PtAu3Pd2Cu6 (I4mm)

This crystal was derived from Pt2PdCu3 (P4/mmm) by replacing 75% of the Pt by Au in an ordered pattern.

r2SCAN: meta-GGA DFT (VASP), gave the structure
PBEsol: plane-wave DFT (VASP), relaxed for itself
PET-OMat-S: machine-learned potential, relaxed for itself

Computing times, on virtual CPUs of a shared Intel Xeon server
Method | k-points | One run
r2SCAN (VASP) | 8×8×8 | 4.5 min on 12 CPUs
PBEsol (VASP) | 8×8×8 | 2.8 min on 4 CPUs
PET-OMat-S | n/a | under 1 s on 1 CPU
One run is the wall time to compute the 12-atom cell from scratch, at fixed geometry with those k-points, plus any analysis of its bands, orbitals and charges, which differs between methods.

The density of states is a broadened average over interpolated bands, and can be 20% or more from the value at the Fermi level itself.

{"space_group": "I4mm (No. 107)", "abc_angstrom": [4.025, 4.025, 20.62], "angles": [90, 90, 90], "sites": [["Cu", "4b", 0, 0.5, 0.252], ["Cu", "4b", 0, 0.5, 0.0788], ["Cu", "4b", 0, 0.5, 0.4191], ["Pd", "2a", 0, 0, 0.9991], ["Pd", "2a", 0, 0, 0.4994], ["Au", "2a", 0, 0, 0.1645], ["Au", "2a", 0, 0, 0.6654], ["Au", "2a", 0, 0, 0.3359], ["Pt", "2a", 0, 0, 0.8357]]}

At 0 K, PET-OMat-S finds a vibration that is very soft or unstable. Its r2SCAN energy of mixing from Pt2PdCu3 and Au2PdCu3 in the P4/mmm structure is −9 meV/atom.

Formation energy (eV/atom): r2SCAN gives −0.118, PBEsol gives −0.105, PET-OMat-S gives −0.113
Volume per atom (Å³): r2SCAN gives 13.92, PBEsol gives 13.62, PET-OMat-S gives 14.24
Bulk modulus (GPa): PET-OMat-S gives 153
Density of states within 0.4 eV of E_F (states/eV per atom): r2SCAN gives 0.35, PBEsol gives 0.40

It has no band gap in r2SCAN.